Relaxed structures: TiPtS4

In TiPtS4, every Ti atom was replaced by Zr or Hf. Each began in the structure of TiPtS4, and the atoms and the lattice relaxed within its symmetry.

ZrPtS4 (P2/m), held on the lattice of TiPtS4, relaxed in PBE+D3(BJ) (VASP):
{"group": "P2/m", "cell": {"a": 5.438, "b": 3.48, "c": 5.763, "beta": 91.84}, "sites": [["Pt", "1a", 0, 0, 0], ["S", "2m", 0.2844, 0, 0.6802], ["S", "2n", 0.2638, 0.5, 0.1485], ["Zr", "1f", 0, 0.5, 0.5]]}
